Relaxed structures: SrZr2Pt2

In SrZr2Pt2, every Zr atom was replaced by Ti, Hf or Ta. Each began in the structure of SrZr2Pt2, and the atoms and the lattice relaxed within its symmetry.

SrZr2Pt2 (I4/mmm), relaxed in LDA (VASP):
{"group": "I4/mmm", "cell": {"a": 4.627, "c": 10.615}, "sites": [["Pt", "4e", 0, 0, 0.3754], ["Sr", "2a", 0, 0, 0], ["Zr", "4d", 0, 0.5, 0.25]]}

SrTi2Pt2 (I4/mmm), relaxed in PBEsol (our DFT code):
{"group": "I4/mmm", "cell": {"a": 4.404, "c": 10.526}, "sites": [["Pt", "4e", 0, 0, 0.3721], ["Sr", "2a", 0, 0, 0], ["Ti", "4d", 0, 0.5, 0.25]]}

SrTi2Pt2 (I4/mmm), relaxed in LDA (VASP):
{"group": "I4/mmm", "cell": {"a": 4.371, "c": 10.418}, "sites": [["Pt", "4e", 0, 0, 0.3719], ["Sr", "2a", 0, 0, 0], ["Ti", "4d", 0, 0.5, 0.25]]}

SrHf2Pt2 (I4/mmm), relaxed in PBEsol (our DFT code):
{"group": "I4/mmm", "cell": {"a": 4.6, "c": 10.797}, "sites": [["Hf", "4d", 0, 0.5, 0.25], ["Pt", "4e", 0, 0, 0.3756], ["Sr", "2a", 0, 0, 0]]}

SrHf2Pt2 (I4/mmm), relaxed in LDA (VASP):
{"group": "I4/mmm", "cell": {"a": 4.565, "c": 10.676}, "sites": [["Hf", "4d", 0, 0.5, 0.25], ["Pt", "4e", 0, 0, 0.375], ["Sr", "2a", 0, 0, 0]]}

SrTa2Pt2 (I4/mmm), relaxed in PBEsol (our DFT code):
{"group": "I4/mmm", "cell": {"a": 4.548, "c": 10.44}, "sites": [["Pt", "4e", 0, 0, 0.3679], ["Sr", "2a", 0, 0, 0], ["Ta", "4d", 0, 0.5, 0.25]]}

SrTa2Pt2 (I4/mmm), relaxed in LDA (VASP):
{"group": "I4/mmm", "cell": {"a": 4.534, "c": 10.317}, "sites": [["Pt", "4e", 0, 0, 0.3676], ["Sr", "2a", 0, 0, 0], ["Ta", "4d", 0, 0.5, 0.25]]}

SrTi2Pt2 (I4/mmm), held on the lattice of SrZr2Pt2, relaxed in r2SCAN (our DFT code):
{"group": "I4/mmm", "cell": {"a": 4.689, "c": 10.829}, "sites": [["Pt", "4e", 0, 0, 0.3653], ["Sr", "2a", 0, 0, 0], ["Ti", "4d", 0, 0.5, 0.25]]}

SrTi2Pt2 (I4/mmm), held on the lattice of SrZr2Pt2, relaxed in PBEsol (our DFT code):
{"group": "I4/mmm", "cell": {"a": 4.653, "c": 10.713}, "sites": [["Pt", "4e", 0, 0, 0.3661], ["Sr", "2a", 0, 0, 0], ["Ti", "4d", 0, 0.5, 0.25]]}

SrTi2Pt2 (I4/mmm), held on the lattice of SrZr2Pt2, relaxed in LDA (VASP):
{"group": "I4/mmm", "cell": {"a": 4.627, "c": 10.615}, "sites": [["Pt", "4e", 0, 0, 0.3659], ["Sr", "2a", 0, 0, 0], ["Ti", "4d", 0, 0.5, 0.25]]}
